Relaxed structures: BeZnSe2

One point defect at a time was put into BeZnSe2: Zn vacancy; Be-on-Zn antisite; Be interstitial. The perfect cell has 32 atoms. Its lattice was held, and the atoms relaxed.

BeZnSe2 (P-4m2), relaxed in r2SCAN+D3(BJ):
{"group": "P-4m2", "cell": {"a": 3.791, "c": 5.437}, "sites": [["Be", "1c", 0.5, 0.5, 0.5], ["Se", "2g", 0, 0.5, 0.7247], ["Zn", "1a", 0, 0, 0]]}

A neutral Zn vacancy in BeZnSe2 (P-4m2), 32-atom cell, spin-polarized, relaxed in r2SCAN:
{"group": "I-42m", "cell": {"a": 10.782, "c": 10.937}, "sites": [["Be", "16j", 0.0003, 0.2475, 0.2521], ["Se", "8i", 0.1158, 0.1158, 0.1412], ["Se", "8i", 0.1289, 0.1289, 0.6328], ["Se", "16j", 0.1239, 0.373, 0.8623], ["Zn", "2b", 0, 0, 0.5], ["Zn", "4c", 0, 0.5, 0], ["Zn", "8i", 0.24, 0.24, 0.0011]]}

A neutral Zn vacancy in BeZnSe2 (P-4m2), 32-atom cell, spin-polarized, relaxed in PBEsol (doubtful):
{"group": "I-42m", "cell": {"a": 10.718, "c": 10.865}, "sites": [["Be", "16j", 0.0012, 0.247, 0.2512], ["Se", "8i", 0.1137, 0.1137, 0.1387], ["Se", "8i", 0.1287, 0.1287, 0.6336], ["Se", "16j", 0.1242, 0.3728, 0.8621], ["Zn", "2b", 0, 0, 0.5], ["Zn", "4c", 0, 0.5, 0], ["Zn", "8i", 0.2398, 0.2398, 0.0022]]}

A neutral Zn vacancy in BeZnSe2 (P-4m2), 32-atom cell, spin-polarized, relaxed in r2SCAN+D3(BJ):
{"group": "I-42m", "cell": {"a": 10.724, "c": 10.874}, "sites": [["Be", "16j", 0.0002, 0.2472, 0.252], ["Se", "8i", 0.1143, 0.1143, 0.1403], ["Se", "8i", 0.1292, 0.1292, 0.6326], ["Se", "16j", 0.124, 0.3729, 0.8621], ["Zn", "2b", 0, 0, 0.5], ["Zn", "4c", 0, 0.5, 0], ["Zn", "8i", 0.2393, 0.2393, 0.0012]]}

A neutral Be-on-Zn antisite in BeZnSe2 (P-4m2), 32-atom cell, relaxed in r2SCAN:
{"group": "I-42m", "cell": {"a": 10.782, "c": 10.937}, "sites": [["Be", "2a", 0, 0, 0], ["Be", "16j", 0.0013, 0.2479, 0.7531], ["Se", "8i", 0.1174, 0.1174, 0.1283], ["Se", "8i", 0.1259, 0.1259, 0.6375], ["Se", "16j", 0.1241, 0.3731, 0.3614], ["Zn", "2b", 0, 0, 0.5], ["Zn", "4c", 0, 0.5, 0], ["Zn", "8i", 0.2482, 0.2482, 0.0002]]}

A neutral Be-on-Zn antisite in BeZnSe2 (P-4m2), 32-atom cell, relaxed in PBEsol:
{"group": "I-42m", "cell": {"a": 10.718, "c": 10.865}, "sites": [["Be", "2a", 0, 0, 0], ["Be", "16j", 0.0011, 0.2478, 0.7532], ["Se", "8i", 0.1171, 0.1171, 0.1284], ["Se", "8i", 0.1259, 0.1259, 0.6379], ["Se", "16j", 0.1241, 0.3731, 0.361], ["Zn", "2b", 0, 0, 0.5], ["Zn", "4c", 0, 0.5, 0], ["Zn", "8i", 0.2481, 0.2481, 0.0002]]}

A neutral Be-on-Zn antisite in BeZnSe2 (P-4m2), 32-atom cell, relaxed in r2SCAN+D3(BJ):
{"group": "I-42m", "cell": {"a": 10.724, "c": 10.874}, "sites": [["Be", "2a", 0, 0, 0], ["Be", "16j", 0.0012, 0.2478, 0.7532], ["Se", "8i", 0.1173, 0.1173, 0.1283], ["Se", "8i", 0.1259, 0.1259, 0.6377], ["Se", "16j", 0.1241, 0.3731, 0.3612], ["Zn", "2b", 0, 0, 0.5], ["Zn", "4c", 0, 0.5, 0], ["Zn", "8i", 0.2482, 0.2482, 0.0003]]}

A neutral Be interstitial in BeZnSe2 (P-4m2), 32-atom cell, relaxed in r2SCAN:
33
Lattice="0 7.6241 -5.4686 0 -7.6241 -5.4686 -7.6241 0 -5.4686" pbc="T T T"
Se -7.601 -1.963 -14.86
Se -7.611 1.843 -14.852
Be -5.74 -2.019 -13.603
Be -5.681 1.859 -13.62
Se -5.691 -0.192 -12.302
Zn -3.812 1.806 -12.187
Zn -7.596 -3.862 -10.89
Be -3.812 -0.131 -10.883
Zn -7.605 7.554 -10.877
Zn -3.812 3.858 -10.846
Se -3.812 -5.756 -9.523
Se -3.812 -1.862 -9.477
Se -3.812 1.749 -9.381
Se -3.812 5.701 -9.351
Be -1.943 -5.765 -8.152
Be -5.747 -1.893 -8.208
Be -1.877 -1.893 -8.208
Be -5.714 1.821 -8.161
Be -1.91 1.821 -8.161
Be -1.884 5.605 -8.134
Se -5.719 3.713 -6.951
Se -1.905 3.713 -6.951
Se -5.769 -3.74 -6.949
Se -1.855 -3.74 -6.949
Se -5.74 -0.052 -6.943
Se -1.884 -0.052 -6.943
Se -1.933 7.432 -6.834
Zn -3.812 -0.076 -5.489
Zn -3.812 3.821 -5.482
Zn -0.019 -0.07 -5.409
Zn -0.028 3.762 -5.422
Se -0.023 -1.963 -3.923
Se -0.013 1.843 -3.915

A neutral Be interstitial in BeZnSe2 (P-4m2), 32-atom cell, relaxed in PBEsol:
33
Lattice="0 7.579 -5.4323 0 -7.579 -5.4323 -7.579 0 -5.4323" pbc="T T T"
Se -7.56 -1.957 -14.757
Se -7.567 1.828 -14.749
Be -5.712 -2.007 -13.509
Be -5.651 1.827 -13.525
Se -5.656 -0.184 -12.227
Zn -3.789 1.829 -12.103
Zn -7.554 -3.845 -10.819
Be -3.789 -0.108 -10.831
Zn -7.561 7.505 -10.806
Zn -3.789 3.858 -10.749
Se -3.789 -5.723 -9.451
Se -3.789 -1.839 -9.42
Se -3.789 1.738 -9.324
Se -3.789 5.688 -9.268
Be -5.702 -1.886 -8.161
Be -1.877 -1.886 -8.161
Be -1.928 -5.752 -8.093
Be -5.679 1.808 -8.11
Be -1.9 1.808 -8.11
Be -1.867 5.572 -8.077
Se -5.727 -3.728 -6.906
Se -1.852 -3.728 -6.906
Se -5.707 -0.056 -6.903
Se -1.872 -0.056 -6.903
Se -5.686 3.688 -6.908
Se -1.893 3.688 -6.908
Se -1.923 7.395 -6.795
Zn -3.789 -0.071 -5.458
Zn -0.018 -0.074 -5.373
Zn -0.025 3.734 -5.387
Zn -3.789 3.8 -5.441
Se -0.019 -1.957 -3.893
Se -0.012 1.828 -3.884

A neutral Be interstitial in BeZnSe2 (P-4m2), 32-atom cell, relaxed in r2SCAN+D3(BJ):
33
Lattice="0 7.583 -5.4369 0 -7.583 -5.4369 -7.583 0 -5.4369" pbc="T T T"
Se -7.56 -1.954 -14.773
Se -7.569 1.832 -14.763
Be -5.711 -2.008 -13.523
Be -5.649 1.843 -13.538
Se -5.66 -0.19 -12.231
Zn -3.791 1.803 -12.113
Zn -7.556 -3.844 -10.828
Be -3.791 -0.128 -10.823
Zn -3.791 3.846 -10.776
Zn -7.563 7.514 -10.815
Se -3.791 -5.725 -9.467
Se -3.791 -1.85 -9.422
Se -3.791 1.739 -9.33
Se -3.791 5.678 -9.289
Be -5.713 -1.883 -8.164
Be -1.87 -1.883 -8.164
Be -1.934 -5.74 -8.102
Be -5.683 1.811 -8.116
Be -1.9 1.811 -8.116
Be -1.872 5.575 -8.086
Se -5.735 -3.721 -6.91
Se -1.848 -3.721 -6.91
Se -5.709 -0.053 -6.906
Se -1.874 -0.053 -6.906
Se -5.689 3.692 -6.913
Se -1.894 3.692 -6.913
Se -1.923 7.393 -6.794
Zn -3.791 -0.076 -5.459
Zn -0.02 -0.069 -5.378
Zn -0.027 3.739 -5.391
Zn -3.791 3.801 -5.449
Se -0.023 -1.954 -3.9
Se -0.014 1.832 -3.889
